Li2HgV3O8 (P-1)

The starting structure is that of Li2MgCo3O8 (C2/m), with Co replaced by V, and Mg replaced by Hg.

VASP relaxed the atoms and the lattice in PBE+U, with PBE PAW potentials (Li_sv, O, V_pv, Hg), a 520 eV cutoff, Gaussian smearing of 0.05 eV, U = 3.25 eV on V d and 5×5×5 k-points along the computed cell's own vectors. r2SCAN was run once at that geometry, with no U, from the same starting spins. The spins are collinear and spin–orbit coupling is left out, so no moment has an orbital part. An atom's moment is the part within a sphere round it, so the atoms' moments needn't add up to the cell's. In a test, such moments on V to Ni lay typically 0.2 to 0.4 μB from measured ordered moments. In a test, a search of spin orders like the one below ended with antiparallel spins for three in four known antiferromagnets, and with parallel ones for seven in eight ferromagnets.

Computing times, on virtual CPUs of a shared Intel Xeon server
Method | k-points | Work | Runs | Total CPU time
PBE+U (VASP) | 5×5×5 | 1 cell of 14 atoms, relaxed | 40 | 40 h
r2SCAN (VASP) | 5×5×5 | 1 cell of 14 atoms, fixed geometry | 1 | 74 min
A total includes any relaxation, mostly from another method's geometry, and further runs for band edges, spin states, other properties or references, whose cells and meshes can differ.

A machine-learned potential finds that the relaxed structure, once disturbed, distorts and gains about 169 meV per atom or more. The PBE+U formation energy is against the pure elements, each relaxed by the same method but with no U on V. It includes the fitted corrections of Wang et al. (2021) that the Materials Project uses: −0.687 eV for each O and −1.700 eV for each V. In a test on known compounds, such values lay typically 0.05 eV per atom from measured enthalpies, and over 0.18 in one case of ten. It doesn't show whether the crystal is stable against other compounds.

The crystal is triclinic, P-1 (No. 2), with a = 5.974 Å, b = 6.001 Å, c = 6.203 Å, α = 115.2°, β = 93.6°, γ = 118.8°. These and the sites are of the conventional cell, and the computed one has 14 atoms.

Element | Site | Position | Spin moment in PBE+U (μB) | Spin moment in r2SCAN (μB)
Li | 1b | 0, 0, 1/2 | 0.00 | 0.00
Li | 1f | 1/2, 0, 1/2 | 0.00 | 0.00
O | 2i | 0.2444, 0.4914, 0.7087 | −0.02 | −0.02
O | 2i | 0.2597, 0.5359, 0.3222 | −0.04 | −0.05
O | 2i | 0.7683, 0.0759, 0.2906 | −0.02 | −0.02
O | 2i | 0.3053, 0.0571, 0.2621 | −0.01 | −0.01
V | 1h | 1/2, 1/2, 1/2 | 1.04 | 0.99
V | 1g | 0, 1/2, 1/2 | 0.07 | 0.17
V | 1d | 1/2, 0, 0 | 1.93 | 1.87
Hg | 1a | 0, 0, 0 | −0.01 | −0.01

Property | Method and value
Net spin moment of the 14-atom cell | PBE+U gives 3.00 μB, r2SCAN gives 3.00 μB
Formation energy | PBE+U gives −2.025 eV/atom
Volume | PBE+U gives 11.84 Å³ per atom

In PBE+U the state given has parallel spins, and a gap at the computed k-points. Its spins started with sizes of 3 μB on V. The crystal was first relaxed from a start with parallel spins, and two other patterns of signs were then tried at that geometry. The lower lay 30 meV per atom of V below the first state, so it was relaxed in its turn and is the one given. The first had parallel spins, with a net moment of 3.00 μB for this cell. An order that wasn't tried may lie lower. The relaxation kept the symmetry of the atoms and their starting spins. Any distortions of under 0.02 Å were then averaged out. The crystal started in the space group C2/m and ended in P-1. That change may belong to this one state at 0 K, and need not be seen in a sample.